Computed properties of Be3Hg2ZnS6 (P3m1)

This crystal was built from Cd3Hg2ZnS6 (P3m1; itself made from CdS by substitution) by replacing Cd by Be.

Method
Structure relaxed by HSE06 in our DFT code. Relaxed separately: r2SCAN (our DFT code) and r2SCAN+SOC (our DFT code).

Computing times, on virtual CPUs of a shared Intel Xeon server
Method | k-points | One run
HSE06 (our DFT code) | 4×4×1 | 55 s on 1 CPU
r2SCAN (our DFT code) | 8×8×2 | 81 s on 1 CPU
r2SCAN+SOC (our DFT code) | 8×8×2 | 1.7 min on 1 CPU
MS0 (VASP) | 8×8×2 | not given
HISS+SOC (our DFT code) | 4×4×1 | 3.6 min on 2 CPUs
One run is the wall time to compute the 12-atom cell from scratch, at fixed geometry with those k-points, plus any analysis of its bands, orbitals and charges, which differs between methods. Semilocal runs correct the energies, forces and stresses of HSE06 (our DFT code) and HISS+SOC (our DFT code) for a coarse k-mesh, and a single run's time leaves them out.

The formation energy's elemental references include the S8 molecule. The HSE06 k-mesh is coarse, which can put its gap about 0.05 eV off.

Structure
The crystal is trigonal (P3m1). Its primitive cell in fractional coordinates:
a, b, c = 3.7, 3.7, 18.949 Å; α, β, γ = 90°, 90°, 120°
S 0.6667 0.3333 0.3231
S 0.3333 0.6667 0.1231
S 0.6667 0.3333 0.6117
S 0.3333 0.6667 0.4674
S 0.6667 0.3333 0.9249
S 0.3333 0.6667 0.7819
Zn 0.3333 0.6667 0.6597
Be 0.6667 0.3333 0.5024
Be 0.3333 0.6667 0.3574
Be 0.6667 0.3333 0.8159
Hg 0.6667 0.3333 0.1927
Hg 0.3333 0.6667 0.9938

Stability
At 0 K, HSE06 finds no imaginary vibration at the zone centre, though the machine-learned potential PET-OMAD-S finds a vibration that is very soft or unstable.

Properties
Method | Band gap (eV) | Formation energy (eV/atom) | Volume per atom (Å³) | Harmonic-mean electron mass (m_e)
HSE06 | 1.33 | −0.706 | 18.72 | n/a
r2SCAN | 0.64 | −0.735 | 18.71 | 0.262
r2SCAN+SOC | 0.69 | −0.747 | 18.65 | 0.272

In HSE06 the gap is direct. The hybrid HISS+SOC in our DFT code disagrees on the band gap, giving 1.80 eV. LDA in the program VASP disagrees on the band gap, giving 0.29 eV.